Relaxed structures: In2Ga3AlN6

In In2Ga3AlN6, one In atom in 8 (site 2 of 2) was replaced by Zn or Pb. All runs used one cell of 48 atoms, in which the atoms and the lattice relaxed.

Zn substituting for In (site 2 of 2) in In2Ga3AlN6 (P3m1), 1 in 8, spin-polarized, relaxed in PBEsol:
{"group": "P3m1", "cell": {"a": 6.51, "c": 16.181}, "sites": [["Al", "1b", "1/3", "2/3", 0.3344], ["Al", "3d", 0.3328, 0.1664, 0.3336], ["Ga", "1a", 0, 0, 0.1781], ["Ga", "1b", "1/3", "2/3", 0.8326], ["Ga", "1c", "2/3", "1/3", 0.4886], ["Ga", "3d", 0.164, 0.328, 0.4904], ["Ga", "3d", 0.3305, 0.1652, 0.8298], ["Ga", "3d", 0.5001, 0.0002, 0.1779], ["In", "1c", "2/3", "1/3", 0.0019], ["In", "3d", 0.1665, 0.3331, 0.0038], ["In", "3d", 0.5009, 0.0019, 0.6594], ["N", "1a", 0, 0, 0.0594], ["N", "1a", 0, 0, 0.5327], ["N", "1b", "1/3", "2/3", 0.2171], ["N", "1b", "1/3", "2/3", 0.7145], ["N", "1c", "2/3", "1/3", 0.3678], ["N", "1c", "2/3", "1/3", 0.8681], ["N", "3d", 0.0001, 0.5, 0.527], ["N", "3d", 0.1663, 0.3326, 0.3687], ["N", "3d", 0.1665, 0.333, 0.8707], ["N", "3d", 0.3174, 0.1587, 0.7116], ["N", "3d", 0.3333, 0.1667, 0.2168], ["N", "3d", 0.5006, 0.0011, 0.0589], ["Zn", "1a", 0, 0, 0.659]]}

Pb substituting for In (site 2 of 2) in In2Ga3AlN6 (P3m1), 1 in 8, spin-polarized, relaxed in PBEsol:
{"group": "P3m1", "cell": {"a": 6.562, "c": 16.306}, "sites": [["Al", "1b", "1/3", "2/3", 0.3308], ["Al", "3d", 0.3335, 0.1667, 0.3316], ["Ga", "1a", 0, 0, 0.177], ["Ga", "1b", "1/3", "2/3", 0.8333], ["Ga", "1c", "2/3", "1/3", 0.487], ["Ga", "3d", 0.0002, 0.5001, 0.1771], ["Ga", "3d", 0.168, 0.3361, 0.4858], ["Ga", "3d", 0.3346, 0.1673, 0.8361], ["In", "1c", "2/3", "1/3", 0.0066], ["In", "3d", 0.0015, 0.5008, 0.6591], ["In", "3d", 0.1668, 0.3336, 0.0055], ["N", "1a", 0, 0, 0.0592], ["N", "1a", 0, 0, 0.5198], ["N", "1b", "1/3", "2/3", 0.2155], ["N", "1b", "1/3", "2/3", 0.7148], ["N", "1c", "2/3", "1/3", 0.367], ["N", "1c", "2/3", "1/3", 0.8734], ["N", "3d", 0, 0.5, 0.526], ["N", "3d", 0.0006, 0.5003, 0.0595], ["N", "3d", 0.1669, 0.3338, 0.8719], ["N", "3d", 0.1673, 0.3347, 0.366], ["N", "3d", 0.3334, 0.1667, 0.216], ["N", "3d", 0.3417, 0.1709, 0.7174], ["Pb", "1a", 0, 0, 0.6598]]}
